Relaxed structures from a DFT study of interstitial Ru in HfO2 (Pca21)

They can include metastable forms and reference structures, such as a clean host or a free molecule. Learned potentials proposed many of the starting structures, and made any amorphous part.

A periodic cell (Hf32O64Ru, charge +5, atomic moments summing to 2.8 μB), relaxed in r2SCAN:
97
Lattice="10.4923 0 0 5.2462 -10.0601 0 5.2462 0 -10.1175" pbc="T T T"
Hf 7.948 -1.263 -10.098
Hf 10.567 -9.005 -10.011
Hf 15.757 -8.907 -10.005
Hf 13.048 -6.329 -10.012
Hf 18.364 -6.32 -9.969
Hf 13.085 -1.184 -9.953
Hf 10.634 -3.814 -9.881
Hf 15.647 -3.867 -9.728
O 14.481 -10.004 -8.849
O 19.746 -10.013 -8.775
O 17.131 -5.117 -8.792
O 6.691 -0.149 -8.833
O 11.871 -0.112 -8.787
O 11.913 -5.159 -8.73
O 14.481 -5.043 -8.687
O 9.325 -4.94 -8.707
O 14.163 -2.5 -8.686
O 8.827 -2.403 -8.594
O 11.278 -7.793 -8.474
O 16.544 -7.781 -8.466
O 6.232 -2.658 -8.549
O 13.903 -7.364 -8.398
O 11.456 -2.686 -8.377
O 8.641 -7.293 -8.329
Hf 7.802 -3.861 -7.563
Hf 10.316 -1.167 -7.57
Hf 12.946 -8.88 -7.536
Hf 18.213 -8.892 -7.523
Hf 10.366 -6.258 -7.493
Hf 15.582 -6.307 -7.475
Hf 13.039 -3.886 -7.488
Hf 5.144 -1.211 -7.5
O 9.059 -9.914 -6.298
O 14.308 -9.891 -6.318
O 6.492 -5.243 -6.337
O 11.658 -0.171 -6.304
O 6.426 -0.135 -6.295
O 11.732 -5.214 -6.185
O 9.089 -4.85 -6.175
O 14.359 -4.844 -6.179
O 7.069 -2.721 -5.971
O 9.629 -2.239 -5.981
O 12.358 -7.781 -5.866
O 17.533 -7.831 -5.92
O 12.349 -2.759 -5.935
O 4.465 -2.279 -5.918
O 9.689 -7.266 -5.845
O 14.925 -7.26 -5.815
Hf 10.646 -3.767 -5.22
Hf 15.891 -8.874 -5.066
Hf 10.668 -8.828 -5.059
Hf 7.986 -6.277 -5.067
Hf 5.568 -3.894 -5.085
Hf 7.983 -1.139 -5.064
Hf 13.223 -1.144 -5.064
Hf 13.359 -6.215 -4.924
O 7.191 -4.814 -3.945
O 14.47 -9.76 -3.777
O 9.28 -9.687 -3.76
O 11.896 -0.042 -3.774
O 15.06 -5.134 -3.725
O 11.169 -2.419 -3.702
O 6.643 -0.134 -3.737
O 6.051 -7.734 -3.463
O 9.999 -4.754 -3.451
O 12.604 -4.61 -3.537
O 11.287 -7.729 -3.415
O 8.525 -2.176 -3.387
O 3.356 -1.992 -3.381
O 8.589 -7.144 -3.303
O 13.826 -7.232 -3.226
O 5.73 -2.859 -3.202
Hf 5.068 -0.98 -2.563
Hf 10.216 -0.991 -2.595
Hf 7.684 -8.82 -2.521
Hf 3.791 -3.697 -2.494
Hf 12.896 -8.815 -2.433
Hf 7.767 -3.778 -2.359
Ru 11.358 -3.756 -2.377
Hf 5.09 -6.552 -2.191
Hf 10.227 -6.534 -2.213
O 8.901 -10.059 -1.264
O 9.968 -2.757 -1.326
O 6.22 -5.083 -1.228
O 12.559 -2.877 -1.215
O 1.053 -0.205 -1.214
O 6.308 -0.079 -1.169
O 8.896 -0.133 -1.217
O 11.353 -5.172 -1.061
O 3.692 -5.134 -1.087
O 8.803 -5.102 -1.141
O 6.676 -7.683 -0.981
O 4.495 -2.398 -0.96
O 11.929 -7.621 -0.946
O 14.558 -7.666 -0.795
O 9.288 -7.588 -0.813
O 7.117 -2.781 -0.718

A periodic cell (Hf32O64Ru, charge +5, net moment 3 μB), relaxed in HSE06:
97
Lattice="10.4923 0 0 5.2462 -10.0601 0 5.2462 0 -10.1175" pbc="T T T"
Hf 10.654 -8.858 -10.088
Hf 7.946 -1.451 -10.084
Hf 13.485 -1.249 -10.052
Hf 16.686 -8.826 -9.916
Ru 13.936 -8.712 -9.947
O 12.568 -9.745 -9.058
O 15.092 -9.889 -9.016
O 14.517 -4.902 -8.857
O 15.109 -0.162 -8.914
O 17.818 -9.966 -8.773
O 17.162 -5.153 -8.834
O 11.875 -5.14 -8.82
O 9.291 -4.769 -8.835
O 13.836 -7.351 -8.562
O 6.16 -2.661 -8.574
O 8.648 -7.241 -8.474
O 11.288 -2.725 -8.405
O 11.246 -7.81 -8.266
O 13.949 -2.311 -8.304
O 8.637 -2.139 -8.313
O 16.598 -7.763 -8.168
Hf 10.265 -6.19 -7.594
Hf 15.595 -6.141 -7.562
Hf 7.708 -3.838 -7.578
Hf 12.906 -3.832 -7.53
Hf 10.356 -1.247 -7.458
Hf 5.111 -1.382 -7.401
Hf 12.893 -8.619 -7.18
Hf 18.346 -8.625 -7.222
O 14.252 -9.947 -6.383
O 6.409 -0.074 -6.392
O 9.041 -10.001 -6.278
O 6.417 -5.194 -6.299
O 11.645 -5.22 -6.306
O 9.025 -4.867 -6.291
O 14.31 -4.862 -6.318
O 11.642 -0.08 -6.339
O 14.663 -7.389 -6.084
O 9.464 -7.404 -5.993
O 6.944 -2.737 -5.954
O 12.26 -2.811 -5.854
O 9.661 -2.237 -5.815
O 4.391 -2.271 -5.695
O 12.131 -7.755 -5.59
O 17.441 -7.783 -5.597
Hf 15.761 -8.886 -5.081
Hf 7.953 -1.2 -5.077
Hf 10.512 -8.929 -5
Hf 7.99 -6.147 -4.964
Hf 13.236 -6.131 -5.008
Hf 5.369 -3.876 -4.991
Hf 10.588 -3.876 -5.032
Hf 13.187 -1.229 -5.016
O 11.761 -0.21 -3.852
O 14.418 -9.884 -3.836
O 11.817 -5.251 -3.782
O 6.611 -5.187 -3.756
O 9.249 -4.875 -3.767
O 14.456 -4.845 -3.8
O 6.545 -0.229 -3.841
O 9.157 -9.887 -3.747
O 13.847 -7.23 -3.352
O 8.573 -7.235 -3.255
O 11.188 -2.841 -3.32
O 8.543 -2.188 -3.342
O 11.131 -7.956 -3.217
O 5.869 -7.898 -3.239
O 5.936 -2.845 -3.232
O 3.297 -2.173 -3.233
Hf 7.559 -8.924 -2.688
Hf 12.941 -8.922 -2.613
Hf 12.899 -3.867 -2.584
Hf 10.278 -1.164 -2.55
Hf 10.341 -6.251 -2.54
Hf 5.038 -6.198 -2.511
Hf 7.7 -3.806 -2.508
Hf 5.059 -1.181 -2.509
O 8.833 -9.934 -1.262
O 11.675 -5.264 -1.255
O 6.448 -5.174 -1.256
O 9.096 -4.921 -1.275
O 3.849 -4.776 -1.292
O 1.126 -0.147 -1.275
O 14.305 -9.851 -1.249
O 6.483 -0.192 -1.24
O 12.59 -7.713 -0.924
O 9.776 -2.277 -0.864
O 7.267 -7.798 -0.771
O 12.349 -2.951 -0.837
O 4.632 -7.124 -0.714
O 7.192 -2.86 -0.711
O 4.477 -2.142 -0.732
O 9.876 -7.466 -0.638
Hf 13.361 -6.071 -0.02
Hf 7.92 -5.943 -0.001
Hf 10.657 -3.897 -0.032
Hf 5.422 -3.776 -0.012

A periodic cell (Hf32O64Ru, charge +4, net moment 2 μB), relaxed in HSE06:
97
Lattice="10.4923 0 0 5.2462 -10.0601 0 5.2462 0 -10.1175" pbc="T T T"
Hf 18.538 -6.255 -10.11
Hf 13.329 -6.204 -10.106
Hf 10.68 -3.804 -10.114
Hf 13.31 -1.177 -10.108
O 20.004 -9.906 -8.855
O 11.913 -5.171 -8.861
O 17.18 -5.245 -8.853
O 9.269 -4.853 -8.879
O 14.522 -4.791 -8.882
O 6.743 -0.133 -8.874
O 14.552 -9.847 -8.849
O 11.892 -0.194 -8.843
O 16.291 -7.751 -8.484
O 11.132 -7.763 -8.4
O 6.001 -2.928 -8.39
O 8.585 -2.24 -8.417
O 13.746 -7.134 -8.307
O 11.184 -2.857 -8.304
O 13.868 -2.158 -8.337
O 8.524 -7.324 -8.228
Hf 12.947 -8.858 -7.562
Hf 15.52 -6.104 -7.618
Hf 10.406 -5.954 -7.633
Hf 7.71 -3.877 -7.623
Hf 12.947 -3.802 -7.602
Hf 5.112 -1.423 -7.539
Hf 10.174 -1.212 -7.54
Hf 17.604 -8.816 -7.428
Ru 9.73 -8.697 -7.406
O 19.052 -10 -6.482
O 11.089 -9.792 -6.502
O 8.564 -0.127 -6.382
O 16.358 -9.943 -6.295
O 6.466 -5.178 -6.317
O 11.731 -5.169 -6.314
O 9.105 -4.881 -6.332
O 14.333 -4.788 -6.317
O 9.804 -7.346 -6.016
O 7.029 -2.718 -5.974
O 14.983 -7.227 -5.928
O 12.357 -2.765 -5.859
O 9.729 -2.273 -5.764
O 4.515 -2.187 -5.772
O 7.056 -7.781 -5.658
O 12.391 -7.831 -5.729
Hf 13.347 -6.193 -5.072
Hf 8.038 -6.15 -5.051
Hf 5.432 -3.869 -5.05
Hf 10.717 -3.847 -5.018
Hf 13.283 -1.25 -4.952
Hf 8.053 -1.365 -4.891
Hf 15.793 -8.66 -4.761
Hf 10.735 -8.653 -4.668
O 6.731 -0.095 -3.857
O 9.372 -9.952 -3.844
O 14.594 -9.989 -3.753
O 6.717 -5.218 -3.782
O 11.971 -5.229 -3.783
O 9.31 -4.865 -3.794
O 14.59 -4.873 -3.77
O 11.98 -0.111 -3.821
O 8.934 -7.383 -3.538
O 14.122 -7.388 -3.45
O 6.139 -2.784 -3.378
O 11.334 -2.839 -3.305
O 3.449 -2.232 -3.263
O 8.719 -2.26 -3.166
O 6.158 -7.81 -3.102
O 11.465 -7.779 -3.06
Hf 7.849 -8.897 -2.567
Hf 13.11 -8.922 -2.473
Hf 5.134 -6.164 -2.455
Hf 10.385 -6.136 -2.481
Hf 7.753 -3.884 -2.477
Hf 13.027 -3.881 -2.501
Hf 5.167 -1.209 -2.54
Hf 10.434 -1.23 -2.493
O 9.193 -9.877 -1.304
O 11.793 -5.246 -1.254
O 9.159 -4.845 -1.273
O 1.357 -0.21 -1.324
O 6.575 -0.227 -1.311
O 14.459 -9.888 -1.224
O 6.517 -5.195 -1.243
O 3.883 -4.877 -1.248
O 9.782 -7.218 -0.806
O 1.945 -2.848 -0.77
O 4.584 -2.173 -0.788
O 12.492 -7.953 -0.684
O 7.255 -7.896 -0.739
O 4.554 -7.234 -0.745
O 7.196 -2.846 -0.714
O 9.834 -2.168 -0.701
Hf 5.56 -8.916 -0.152
Hf 10.68 -8.918 -0.068
Hf 10.718 -3.864 -0.04
Hf 2.843 -1.157 -0.011

A periodic cell (Hf32O64Ru, charge +3, net moment 1 μB), relaxed in HSE06:
97
Lattice="10.4923 0 0 5.2462 -10.0601 0 5.2462 0 -10.1175" pbc="T T T"
Hf 10.634 -8.867 -10.096
Hf 8.047 -1.351 -10.113
Hf 13.386 -1.208 -10.101
Hf 16.349 -8.844 -10.027
Ru 13.778 -8.668 -9.861
O 14.943 -9.993 -8.986
O 12.366 -9.908 -8.993
O 17.157 -5.173 -8.851
O 9.29 -4.802 -8.854
O 14.524 -4.845 -8.862
O 20.079 -10.022 -8.83
O 11.899 -5.18 -8.846
O 12.277 -0.021 -8.834
O 13.792 -7.281 -8.432
O 8.615 -7.211 -8.392
O 11.242 -2.802 -8.367
O 6.05 -2.736 -8.442
O 11.189 -7.84 -8.267
O 16.544 -7.815 -8.251
O 8.609 -2.185 -8.323
O 13.858 -2.235 -8.302
Hf 10.289 -6.181 -7.585
Hf 15.594 -6.167 -7.592
Hf 7.706 -3.85 -7.583
Hf 12.918 -3.846 -7.554
Hf 5.035 -1.308 -7.458
Hf 10.353 -1.225 -7.521
Hf 18.297 -8.785 -7.43
Hf 12.832 -8.751 -7.305
O 14.271 -9.909 -6.37
O 6.383 -0.138 -6.354
O 9.035 -9.94 -6.261
O 6.438 -5.226 -6.323
O 11.683 -5.229 -6.315
O 9.051 -4.845 -6.312
O 14.327 -4.847 -6.338
O 11.662 -0.154 -6.334
O 9.662 -7.274 -5.863
O 14.885 -7.272 -5.927
O 7.063 -2.815 -5.854
O 12.33 -2.853 -5.812
O 9.721 -2.203 -5.794
O 7.092 -7.871 -5.701
O 4.451 -2.234 -5.731
O 12.275 -7.836 -5.609
Hf 15.835 -8.884 -5.095
Hf 7.996 -1.191 -5.066
Hf 10.551 -8.895 -4.992
Hf 8.017 -6.187 -5.024
Hf 13.272 -6.153 -5.029
Hf 5.398 -3.884 -5.033
Hf 10.617 -3.873 -5.042
Hf 13.213 -1.218 -5.025
O 9.199 -9.886 -3.757
O 14.472 -9.866 -3.826
O 6.627 -5.202 -3.79
O 11.847 -5.247 -3.788
O 9.253 -4.865 -3.789
O 14.485 -4.84 -3.806
O 6.594 -0.21 -3.825
O 11.819 -0.21 -3.832
O 5.909 -7.883 -3.283
O 8.577 -7.223 -3.26
O 13.834 -7.2 -3.292
O 11.186 -2.853 -3.283
O 5.942 -2.844 -3.26
O 8.558 -2.163 -3.294
O 11.146 -7.939 -3.189
O 3.306 -2.177 -3.238
Hf 7.611 -8.915 -2.658
Hf 12.96 -8.906 -2.592
Hf 12.916 -3.874 -2.565
Hf 5.057 -6.201 -2.526
Hf 10.322 -6.23 -2.533
Hf 7.689 -3.816 -2.548
Hf 5.07 -1.178 -2.527
Hf 10.305 -1.157 -2.541
O 8.908 -9.894 -1.272
O 14.317 -9.844 -1.254
O 6.469 -5.179 -1.279
O 11.692 -5.25 -1.26
O 3.848 -4.807 -1.287
O 9.118 -4.819 -1.298
O 6.499 -0.213 -1.269
O 1.145 -0.128 -1.281
O 7.183 -7.752 -0.796
O 12.543 -7.796 -0.837
O 12.392 -2.907 -0.788
O 4.543 -2.17 -0.76
O 9.808 -2.194 -0.782
O 4.604 -7.15 -0.721
O 7.196 -2.868 -0.721
O 9.766 -7.284 -0.612
Hf 13.334 -6.128 -0.013
Hf 8.006 -5.955 -0.04
Hf 10.676 -3.858 -0.027
Hf 5.425 -3.821 -0.013

A periodic cell (Hf32O64Ru, charge +2), relaxed in HSE06:
97
Lattice="10.4923 0 0 5.2462 -10.0601 0 5.2462 0 -10.1175" pbc="T T T"
Hf 13.307 -6.223 -10.112
O 19.969 -9.976 -8.907
O 17.183 -5.262 -8.851
O 11.922 -5.177 -8.868
O 9.275 -4.856 -8.875
O 14.541 -4.837 -8.875
O 11.891 -0.224 -8.857
O 6.761 -0.134 -8.879
O 14.561 -9.864 -8.847
O 11.255 -7.719 -8.461
O 16.347 -7.827 -8.409
O 5.983 -2.912 -8.377
O 8.576 -2.21 -8.371
O 13.832 -2.22 -8.368
O 13.8 -7.175 -8.315
O 11.182 -2.873 -8.312
O 8.606 -7.313 -8.247
Hf 12.973 -8.872 -7.579
Hf 15.549 -6.156 -7.605
Hf 10.381 -6.039 -7.61
Hf 7.707 -3.874 -7.619
Hf 12.95 -3.849 -7.602
Hf 5.058 -1.356 -7.571
Hf 10.252 -1.217 -7.581
Hf 17.833 -8.867 -7.492
Ru 9.863 -8.683 -7.373
O 11.287 -9.94 -6.471
O 3.459 -0.003 -6.47
O 14.075 -10 -6.304
O 6.473 -5.196 -6.323
O 11.729 -5.2 -6.317
O 9.093 -4.838 -6.331
O 14.338 -4.824 -6.328
O 11.394 -0.076 -6.294
O 9.822 -7.235 -5.868
O 7.081 -2.754 -5.91
O 12.432 -7.848 -5.753
O 15.014 -7.218 -5.849
O 12.376 -2.83 -5.836
O 4.51 -2.215 -5.781
O 9.764 -2.233 -5.775
O 7.088 -7.845 -5.725
Hf 8.042 -6.185 -5.065
Hf 13.325 -6.191 -5.057
Hf 5.427 -3.871 -5.054
Hf 10.691 -3.865 -5.037
Hf 8.086 -1.302 -4.951
Hf 13.246 -1.231 -5.009
Hf 15.816 -8.821 -4.933
Hf 10.758 -8.763 -4.833
O 9.328 -9.908 -3.851
O 6.687 -5.236 -3.793
O 11.932 -5.235 -3.788
O 9.293 -4.858 -3.804
O 14.563 -4.853 -3.784
O 6.725 -0.153 -3.838
O 11.937 -0.175 -3.799
O 14.568 -9.942 -3.748
O 8.697 -7.265 -3.363
O 13.926 -7.268 -3.321
O 11.273 -2.865 -3.285
O 6.045 -2.831 -3.318
O 3.387 -2.203 -3.257
O 6.01 -7.89 -3.198
O 8.656 -2.238 -3.225
O 11.315 -7.855 -3.113
Hf 7.767 -8.895 -2.568
Hf 13.044 -8.905 -2.481
Hf 5.106 -6.205 -2.502
Hf 10.342 -6.174 -2.501
Hf 7.721 -3.891 -2.503
Hf 12.992 -3.879 -2.514
Hf 5.119 -1.195 -2.548
Hf 10.393 -1.219 -2.505
O 9.14 -9.876 -1.301
O 14.404 -9.897 -1.253
O 11.759 -5.253 -1.261
O 6.487 -5.217 -1.26
O 3.865 -4.874 -1.26
O 9.116 -4.861 -1.274
O 1.293 -0.224 -1.296
O 6.522 -0.22 -1.3
O 7.221 -7.894 -0.784
O 9.795 -7.212 -0.751
O 4.571 -2.175 -0.767
O 12.463 -7.943 -0.681
O 4.548 -7.239 -0.746
O 1.94 -2.867 -0.749
O 7.181 -2.858 -0.735
O 9.813 -2.204 -0.738
Hf 5.514 -8.924 -0.095
Hf 10.667 -8.916 -0.055
Hf 13.31 -6.247 -0.002
Hf 10.696 -3.884 -0.032
Hf 5.435 -3.834 -0.01
Hf 2.824 -1.171 -0.017
Hf 8.068 -1.186 -0.001

A periodic cell (Hf32O64Ru, charge +1, net moment 1 μB), relaxed in HSE06:
97
Lattice="10.4923 0 0 5.2462 -10.0601 0 5.2462 0 -10.1175" pbc="T T T"
Hf 10.634 -8.868 -10.09
Hf 10.658 -3.829 -10.114
Hf 8.025 -1.288 -10.054
Hf 13.327 -1.188 -10.105
Hf 16.196 -8.845 -10.025
Ru 13.709 -8.63 -9.921
O 14.764 -10.016 -8.926
O 17.143 -5.221 -8.851
O 19.848 -9.879 -8.83
O 11.892 -5.192 -8.84
O 9.283 -4.825 -8.848
O 14.516 -4.828 -8.849
O 6.7 -0.227 -8.775
O 12.074 -0.141 -8.805
O 13.775 -7.239 -8.351
O 11.175 -7.877 -8.291
O 8.591 -7.188 -8.326
O 5.982 -2.861 -8.33
O 11.234 -2.833 -8.33
O 8.608 -2.219 -8.285
O 13.857 -2.183 -8.301
O 16.508 -7.865 -8.248
Hf 10.313 -6.187 -7.573
Hf 15.57 -6.186 -7.587
Hf 7.694 -3.876 -7.567
Hf 12.947 -3.837 -7.564
Hf 5.093 -1.198 -7.568
Hf 18.278 -8.859 -7.511
Hf 10.369 -1.205 -7.539
Hf 12.834 -8.874 -7.424
O 9.088 -9.897 -6.289
O 14.303 -9.894 -6.344
O 6.447 -5.234 -6.317
O 11.706 -5.216 -6.315
O 9.079 -4.845 -6.311
O 14.333 -4.846 -6.328
O 6.417 -0.175 -6.259
O 11.708 -0.181 -6.313
O 9.756 -7.219 -5.802
O 14.985 -7.227 -5.843
O 7.152 -2.861 -5.78
O 12.388 -2.855 -5.789
O 4.526 -2.196 -5.783
O 9.778 -2.174 -5.757
O 7.164 -7.9 -5.732
O 12.354 -7.861 -5.704
Hf 15.882 -8.887 -5.087
Hf 10.614 -8.878 -4.991
Hf 8.037 -6.202 -5.035
Hf 13.292 -6.181 -5.039
Hf 5.411 -3.858 -5.046
Hf 10.651 -3.863 -5.038
Hf 8.026 -1.184 -5.035
Hf 13.283 -1.197 -5.046
O 9.25 -9.88 -3.775
O 14.511 -9.863 -3.804
O 6.653 -5.212 -3.784
O 11.891 -5.224 -3.791
O 9.268 -4.842 -3.788
O 14.526 -4.849 -3.795
O 6.639 -0.192 -3.771
O 11.869 -0.216 -3.805
O 5.918 -7.88 -3.32
O 8.601 -7.221 -3.27
O 13.832 -7.196 -3.263
O 5.95 -2.837 -3.258
O 3.334 -2.192 -3.271
O 11.193 -7.899 -3.209
O 11.193 -2.86 -3.246
O 8.574 -2.15 -3.241
Hf 7.629 -8.893 -2.609
Hf 12.967 -8.892 -2.552
Hf 5.085 -6.207 -2.519
Hf 10.326 -6.205 -2.521
Hf 12.94 -3.865 -2.543
Hf 7.687 -3.824 -2.539
Hf 5.061 -1.176 -2.506
Hf 10.325 -1.16 -2.52
O 8.912 -9.959 -1.307
O 14.314 -9.859 -1.253
O 11.713 -5.218 -1.264
O 6.446 -5.141 -1.272
O 3.841 -4.825 -1.272
O 9.096 -4.792 -1.28
O 1.145 -0.111 -1.253
O 6.47 -0.196 -1.245
O 7.078 -7.659 -0.926
O 12.507 -7.841 -0.764
O 1.901 -2.874 -0.752
O 4.559 -7.177 -0.717
O 9.847 -7.158 -0.68
O 7.178 -2.846 -0.714
O 4.528 -2.19 -0.743
O 9.815 -2.159 -0.714
Hf 13.315 -6.153 0
Hf 8.005 -6.027 -0.019
Hf 10.669 -3.858 -0.003

A periodic cell (Hf32O64Ru), relaxed in HSE06:
97
Lattice="10.4923 0 0 5.2462 -10.0601 0 5.2462 0 -10.1175" pbc="T T T"
Hf 10.734 -8.891 -10.056
Hf 16.16 -8.84 -10.057
Hf 18.572 -6.167 -10.112
Hf 10.641 -3.805 -10.112
Hf 15.933 -3.846 -10.115
Hf 7.996 -1.168 -10.045
Ru 13.695 -8.552 -9.945
O 14.678 -9.952 -8.872
O 17.141 -5.242 -8.859
O 14.503 -4.821 -8.855
O 19.791 -9.855 -8.844
O 11.877 -5.201 -8.848
O 9.275 -4.82 -8.847
O 12.007 -0.169 -8.822
O 6.538 -0.403 -8.729
O 16.494 -7.878 -8.264
O 8.573 -7.174 -8.296
O 13.756 -7.226 -8.345
O 5.918 -2.946 -8.254
O 11.205 -2.852 -8.303
O 8.577 -2.197 -8.273
O 13.815 -2.181 -8.301
O 11.149 -7.917 -8.25
Hf 10.31 -6.192 -7.574
Hf 15.561 -6.192 -7.601
Hf 7.685 -3.873 -7.572
Hf 12.934 -3.851 -7.566
Hf 5.039 -1.223 -7.558
Hf 12.835 -8.963 -7.529
Hf 18.26 -8.879 -7.543
Hf 10.344 -1.199 -7.548
O 9.083 -9.903 -6.299
O 14.306 -9.899 -6.332
O 6.45 -5.253 -6.318
O 11.705 -5.223 -6.317
O 9.082 -4.85 -6.318
O 14.327 -4.857 -6.328
O 6.423 -0.208 -6.256
O 11.708 -0.192 -6.326
O 9.777 -7.211 -5.788
O 15.01 -7.219 -5.837
O 7.166 -2.885 -5.752
O 12.397 -2.862 -5.782
O 9.787 -2.175 -5.754
O 7.18 -7.913 -5.743
O 12.39 -7.888 -5.745
O 4.52 -2.209 -5.743
Hf 15.888 -8.892 -5.1
Hf 10.654 -8.876 -5.015
Hf 8.045 -6.209 -5.045
Hf 13.294 -6.212 -5.045
Hf 5.415 -3.88 -5.043
Hf 10.657 -3.865 -5.04
Hf 8.025 -1.186 -5.04
Hf 13.284 -1.196 -5.041
O 9.268 -9.877 -3.791
O 14.522 -9.866 -3.808
O 6.666 -5.218 -3.779
O 11.913 -5.214 -3.797
O 14.542 -4.858 -3.783
O 9.272 -4.833 -3.795
O 6.653 -0.19 -3.77
O 11.875 -0.21 -3.813
O 5.928 -7.879 -3.34
O 8.618 -7.216 -3.277
O 13.846 -7.199 -3.252
O 5.945 -2.836 -3.251
O 11.221 -7.888 -3.231
O 11.195 -2.862 -3.244
O 3.328 -2.172 -3.247
O 8.574 -2.143 -3.232
Hf 7.647 -8.881 -2.622
Hf 12.986 -8.899 -2.548
Hf 5.104 -6.222 -2.495
Hf 10.348 -6.195 -2.53
Hf 12.947 -3.854 -2.52
Hf 7.689 -3.818 -2.539
Hf 5.063 -1.17 -2.507
Hf 10.33 -1.161 -2.52
O 8.977 -9.885 -1.304
O 14.345 -9.865 -1.271
O 11.742 -5.196 -1.273
O 6.444 -5.112 -1.272
O 3.852 -4.822 -1.262
O 9.105 -4.765 -1.288
O 6.489 -0.192 -1.258
O 1.186 -0.139 -1.277
O 7.07 -7.62 -0.988
O 12.517 -7.859 -0.753
O 4.575 -7.188 -0.683
O 9.927 -7.086 -0.707
O 1.901 -2.84 -0.725
O 7.169 -2.832 -0.707
O 9.814 -2.152 -0.699
O 4.522 -2.147 -0.722
Hf 8.014 -6.01 -0.028
Hf 8.081 -1.162 0

A periodic cell (Hf32O64Ru, charge -1, net moment 1 μB), relaxed in HSE06:
97
Lattice="10.4923 0 0 5.2462 -10.0601 0 5.2462 0 -10.1175" pbc="T T T"
Hf 16.061 -8.881 -10.09
Hf 18.535 -6.195 -10.097
Hf 13.224 -5.997 -10.103
Hf 10.605 -3.803 -10.091
Hf 15.917 -3.85 -10.109
Hf 7.987 -1.136 -10.078
Hf 10.783 -8.892 -10.025
Ru 13.555 -8.469 -9.989
O 14.576 -9.924 -8.868
O 19.755 -9.858 -8.854
O 11.835 -5.211 -8.82
O 17.11 -5.246 -8.846
O 9.238 -4.825 -8.831
O 14.474 -4.797 -8.849
O 11.932 -0.197 -8.84
O 6.514 -0.424 -8.733
O 16.443 -7.903 -8.281
O 8.528 -7.168 -8.262
O 11.178 -2.863 -8.274
O 8.557 -2.199 -8.285
O 13.784 -2.172 -8.281
O 11.085 -7.934 -8.171
O 13.76 -7.124 -8.169
O 5.891 -2.951 -8.245
Hf 18.216 -8.896 -7.575
Hf 10.276 -6.188 -7.55
Hf 15.536 -6.205 -7.58
Hf 7.659 -3.87 -7.568
Hf 5.02 -1.216 -7.557
Hf 10.305 -1.192 -7.564
Hf 12.828 -8.926 -7.547
Hf 12.917 -3.856 -7.547
O 9.067 -9.895 -6.317
O 14.299 -9.893 -6.339
O 6.442 -5.248 -6.293
O 11.688 -5.225 -6.298
O 9.06 -4.846 -6.302
O 14.319 -4.837 -6.298
O 6.417 -0.203 -6.263
O 11.699 -0.211 -6.336
O 7.171 -7.922 -5.77
O 9.771 -7.195 -5.753
O 15.03 -7.204 -5.775
O 7.151 -2.88 -5.751
O 12.389 -2.872 -5.759
O 9.776 -2.176 -5.754
O 12.394 -7.895 -5.704
O 4.519 -2.206 -5.733
Hf 15.886 -8.903 -5.101
Hf 8.013 -1.178 -5.052
Hf 10.646 -8.876 -5.025
Hf 8.02 -6.222 -5.036
Hf 13.301 -6.218 -5.026
Hf 5.403 -3.89 -5.022
Hf 10.646 -3.867 -5.026
Hf 13.278 -1.192 -5.047
O 9.262 -9.893 -3.825
O 14.508 -9.875 -3.816
O 6.67 -5.237 -3.75
O 11.909 -5.223 -3.78
O 14.551 -4.883 -3.751
O 9.265 -4.847 -3.785
O 6.642 -0.199 -3.774
O 11.867 -0.224 -3.813
O 5.919 -7.9 -3.364
O 8.607 -7.238 -3.275
O 3.32 -2.192 -3.254
O 11.2 -7.905 -3.213
O 13.834 -7.205 -3.209
O 5.942 -2.864 -3.243
O 11.179 -2.878 -3.227
O 8.557 -2.156 -3.24
Hf 7.647 -8.9 -2.586
Hf 12.97 -8.909 -2.532
Hf 10.324 -6.209 -2.521
Hf 12.946 -3.867 -2.503
Hf 7.675 -3.825 -2.52
Hf 5.062 -1.172 -2.529
Hf 10.311 -1.167 -2.527
Hf 5.117 -6.271 -2.445
O 9.082 -9.936 -1.36
O 14.34 -9.883 -1.285
O 11.715 -5.215 -1.26
O 9.088 -4.785 -1.281
O 1.189 -0.188 -1.289
O 6.494 -0.215 -1.266
O 6.41 -5.087 -1.245
O 3.823 -4.844 -1.238
O 6.962 -7.571 -1.079
O 12.468 -7.892 -0.726
O 9.88 -7.111 -0.698
O 1.891 -2.854 -0.71
O 7.157 -2.837 -0.683
O 4.508 -2.162 -0.721
O 9.79 -2.165 -0.701
O 4.532 -7.198 -0.633
Hf 8.065 -1.156 -0.001
